Trigonal Ni6Al7In2 from first principles

Ni6Al7In2 was built from Ni2In3 (P-3m1) by replacing 77.8% of the In by Al in an ordered pattern.

The geometry is from PBE (420 eV cutoff) under symmetry constraints. Values from the machine-learned potential PET-OMat-S follow a separate relaxation.

Computing times, on virtual CPUs of a shared Intel Xeon (Granite Rapids) server
Method | k-points | One run
PBE | 5×5×5 | 2.2 min on 1 CPU
PET-OMat-S | n/a | under 1 s on 1 CPU
One run is the wall time to compute the 15-atom cell from scratch, at fixed geometry with those k-points, plus any analysis of its bands, orbitals and charges, which differs between methods.

The density of states is a broadened average over interpolated bands, and can be 20% or more from the value at the Fermi level itself. The properties listed below are for a state with no moment on Ni.

The crystal is trigonal (R3). Its primitive cell in POSCAR format:
Ni6Al7In2
1.0
2.0522 -3.5546 5.0777
2.0522 3.5546 5.0777
-4.1045 0 5.0777
Ni Al In
6 7 2
Direct
0.2788 0.6205 0.9625
0.6292 0.9455 0.2871
0.9538 0.2959 0.6122
0.3793 0.046 0.7127
0.7195 0.3861 0.0528
0.0429 0.7096 0.3763
0.1064 0.4465 0.7903
0.4569 0.773 0.1132
0.7798 0.1236 0.4397
0.8831 0.5498 0.2165
0.0047 0.004 0.0037
0.3374 0.337 0.3381
0.6703 0.6714 0.6707
0.5469 0.2135 0.8802
0.2109 0.8776 0.5442

Formation energy (eV/atom): PBE gives −0.490, PET-OMat-S gives −0.491
Volume per atom (Å³): PBE gives 14.82, PET-OMat-S gives 14.71
Bulk modulus (GPa): PET-OMat-S gives 123
Density of states within 0.4 eV of E_F (states/eV per atom): PBE gives 0.30

It has no band gap in PBE.

At 0 K, PET-OMat-S finds no imaginary vibration at the zone centre. Its PBE energy of mixing from Ni2In3 and Ni2Al3 in the P-3m1 structure is +26 meV/atom.